Monoclinic Ga2AlIn3P4As2 from first principles

This crystal was built from GaAl2P2As (Cm; itself made from AlP by substitution) by replacing 75% of the Al by In in an ordered pattern.

Structure relaxed by r2SCAN in our DFT code. Also run on that structure: the hybrid PBE0@PBE (GPAW). Relaxed separately: PBEsol (our DFT code).

Computing times, on virtual CPUs of a shared Intel Xeon (Granite Rapids) server
Method | k-points | One run
r2SCAN (our DFT code) | 6×3×6 | 3.8 min on 2 CPUs
r2SCAN (VASP) | 6×3×6 | not given
PBEsol (our DFT code) | 6×3×6 | 4 min on 1 CPU
PBE0@PBE (GPAW) | 3×2×3 | not given
One run is the wall time to compute the 12-atom cell from scratch, at fixed geometry with those k-points, plus any analysis of its bands, orbitals and charges, which differs between methods.

The formation energy's elemental references include orthorhombic P.

The crystal is monoclinic (Cm). Its primitive cell in POSCAR format:
Ga2AlIn3P4As2
1.0
0 4.0591 0
-1.8572 0 7.8992
8.8802 -2.0295 0.0138
Al In P Ga As
1 3 4 2 2
Direct
0.0026 0.9953 0.0051
0.3268 0.6759 0.6536
0.0061 0.5081 0.0122
0.3322 0.1532 0.6643
0.0877 0.8081 0.1754
0.7377 0.6257 0.4754
0.7442 0.1158 0.4885
0.4269 0.9591 0.8537
0.6626 0.8381 0.3253
0.6701 0.33 0.3402
0.4139 0.46 0.8279
0.0893 0.2807 0.1785

At 0 K, PBEsol finds no imaginary vibration at the zone centre. Its r2SCAN energy of mixing from GaAl2P2As and GaIn2P2As in the Cm structure is +7 meV/atom.

Method | Band gap (eV) | Formation energy (eV/atom) | Volume per atom (Å³) | Bulk modulus (GPa)
r2SCAN | 1.15 | −0.444 | 23.74 | n/a
PBE0@PBE | 2.12 | n/a | n/a | n/a
PBEsol | 0.68 | −0.288 | 23.51 | 70

In r2SCAN the gap is direct; the valence edge is mainly As p and P p. The tight-binding model GFN1-xTB has no result, as it failed a test of convergence.